Computed properties of NiAsSe3 (C2/m)

The starting structure is that of NiPS3 (C2/m), with S replaced by Se and P replaced by As.

Method
Structure relaxed by rev-vdW-DF2 in the program VASP. Also run on that structure: r2SCAN+rVV10 (VASP).

Computing times, on virtual CPUs of a shared server
Method | k-points | One run
rev-vdW-DF2 (VASP) | 7×7×6 | 2.5 min on 8 CPUs
r2SCAN+rVV10 (VASP) | 7×7×6 | 8.8 min on 8 CPUs
One run is the wall time to compute the 10-atom cell from scratch, at fixed geometry with those k-points, plus any analysis of its bands, orbitals and charges, which differs between methods.

A machine-learned potential finds that this structure, once disturbed, distorts and gains at least 8 meV per atom. The density of states is a broadened average over interpolated bands, and can be 20% or more from the value at the Fermi level itself. The properties listed below are for a state with no moment on Ni.

Structure
The crystal is monoclinic, C2/m (No. 12), with a = 6.515 Å, b = 11.100 Å, c = 6.160 Å, β = 109.5°. Its sites are Ni 4g (0, 0.3308, 0); As 4i (0.071, 0, 0.221); Se 8j (0.280, 0.2009, 0.241), 4i (0.670, 0, 0.240).

Properties
Property | Method and value
Formation energy (eV/atom) | rev-vdW-DF2 gives −0.118
Volume per atom (Å³) | rev-vdW-DF2 gives 20.99
Density of states within 0.4 eV of E_F (states/eV per atom) | rev-vdW-DF2 gives 0.58, r2SCAN+rVV10 gives 0.53

It has no band gap in rev-vdW-DF2, and the states at the Fermi level are mainly Se p and Ni d.